Relaxed structures: RbKCa2As2

In RbKCa2As2, every As atom was replaced by P or Sb. Each began in the structure of RbKCa2As2, and the atoms and the lattice relaxed within its symmetry.

RbKCa2As2 (P4mm), relaxed in rSCAN (VASP):
{"group": "P4mm", "cell": {"a": 5.136, "c": 7.803}, "sites": [["As", "1a", 0, 0, 0.4391], ["As", "1b", 0.5, 0.5, 0.8148], ["Ca", "2c", 0, 0.5, 0.6256], ["K", "1b", 0.5, 0.5, 0.2505], ["Rb", "1a", 0, 0, 0.9997]]}

RbKCa2As2 (P4mm), relaxed in TPSSh (VASP):
{"group": "P4mm", "cell": {"a": 5.161, "c": 7.842}, "sites": [["As", "1a", 0, 0, 0.4398], ["As", "1b", 0.5, 0.5, 0.8139], ["Ca", "2c", 0, 0.5, 0.6255], ["K", "1b", 0.5, 0.5, 0.2505], ["Rb", "1a", 0, 0, 0.0003]]}

RbKCa2P2 (P4mm), relaxed in PBEsol (VASP):
{"group": "P4mm", "cell": {"a": 4.994, "c": 7.521}, "sites": [["Ca", "2c", 0, 0.5, 0.6257], ["K", "1b", 0.5, 0.5, 0.2479], ["P", "1a", 0, 0, 0.4419], ["P", "1b", 0.5, 0.5, 0.8123], ["Rb", "1a", 0, 0, 0.002]]}

RbKCa2P2 (P4mm), relaxed in rSCAN (VASP):
{"group": "P4mm", "cell": {"a": 5.039, "c": 7.597}, "sites": [["Ca", "2c", 0, 0.5, 0.6255], ["K", "1b", 0.5, 0.5, 0.2477], ["P", "1a", 0, 0, 0.4433], ["P", "1b", 0.5, 0.5, 0.811], ["Rb", "1a", 0, 0, 0.0023]]}

RbKCa2P2 (P4mm), relaxed in TPSSh (VASP):
{"group": "P4mm", "cell": {"a": 5.064, "c": 7.629}, "sites": [["Ca", "2c", 0, 0.5, 0.6256], ["K", "1b", 0.5, 0.5, 0.2473], ["P", "1a", 0, 0, 0.4441], ["P", "1b", 0.5, 0.5, 0.8099], ["Rb", "1a", 0, 0, 0.003]]}

RbKCa2P2 (P4mm), relaxed in HSE06 (VASP):
{"group": "P4mm", "cell": {"a": 5.042, "c": 7.621}, "sites": [["Ca", "2c", 0, 0.5, 0.6256], ["K", "1b", 0.5, 0.5, 0.2472], ["P", "1a", 0, 0, 0.4426], ["P", "1b", 0.5, 0.5, 0.8115], ["Rb", "1a", 0, 0, 0.0029]]}

RbKCa2Sb2 (P4mm), relaxed in rSCAN (VASP):
{"group": "P4mm", "cell": {"a": 5.37, "c": 8.406}, "sites": [["Ca", "2c", 0, 0.5, 0.6254], ["K", "1b", 0.5, 0.5, 0.2598], ["Rb", "1a", 0, 0, 0.9917], ["Sb", "1a", 0, 0, 0.4275], ["Sb", "1b", 0.5, 0.5, 0.8256]]}

RbKCa2Sb2 (P4mm), relaxed in TPSSh (VASP):
{"group": "P4mm", "cell": {"a": 5.389, "c": 8.429}, "sites": [["Ca", "2c", 0, 0.5, 0.6254], ["K", "1b", 0.5, 0.5, 0.2601], ["Rb", "1a", 0, 0, 0.9917], ["Sb", "1a", 0, 0, 0.4279], ["Sb", "1b", 0.5, 0.5, 0.8248]]}

RbKCa2P2 (P4mm), held on the lattice of RbKCa2As2, relaxed in r2SCAN (VASP):
{"group": "P4mm", "cell": {"a": 5.134, "c": 7.813}, "sites": [["Ca", "2c", 0, 0.5, 0.6255], ["K", "1b", 0.5, 0.5, 0.2479], ["P", "1a", 0, 0, 0.4482], ["P", "1b", 0.5, 0.5, 0.8054], ["Rb", "1a", 0, 0, 0.0028]]}

RbKCa2P2 (P4mm), held on the lattice of RbKCa2As2, relaxed in PBEsol (VASP):
{"group": "P4mm", "cell": {"a": 5.09, "c": 7.73}, "sites": [["Ca", "2c", 0, 0.5, 0.6255], ["K", "1b", 0.5, 0.5, 0.2479], ["P", "1a", 0, 0, 0.448], ["P", "1b", 0.5, 0.5, 0.8057], ["Rb", "1a", 0, 0, 0.0028]]}

RbKCa2P2 (P4mm), held on the lattice of RbKCa2As2, relaxed in rSCAN (VASP):
{"group": "P4mm", "cell": {"a": 5.138, "c": 7.802}, "sites": [["Ca", "2c", 0, 0.5, 0.6256], ["K", "1b", 0.5, 0.5, 0.2475], ["P", "1a", 0, 0, 0.4495], ["P", "1b", 0.5, 0.5, 0.8045], ["Rb", "1a", 0, 0, 0.0029]]}

RbKCa2P2 (P4mm), held on the lattice of RbKCa2As2, relaxed in TPSSh (VASP):
{"group": "P4mm", "cell": {"a": 5.161, "c": 7.843}, "sites": [["Ca", "2c", 0, 0.5, 0.6254], ["K", "1b", 0.5, 0.5, 0.2479], ["P", "1a", 0, 0, 0.4499], ["P", "1b", 0.5, 0.5, 0.8034], ["Rb", "1a", 0, 0, 0.0034]]}

RbKCa2P2 (P4mm), held on the lattice of RbKCa2As2, relaxed in HSE06 (VASP):
{"group": "P4mm", "cell": {"a": 5.14, "c": 7.834}, "sites": [["Ca", "2c", 0, 0.5, 0.6255], ["K", "1b", 0.5, 0.5, 0.2473], ["P", "1a", 0, 0, 0.4484], ["P", "1b", 0.5, 0.5, 0.8052], ["Rb", "1a", 0, 0, 0.0036]]}
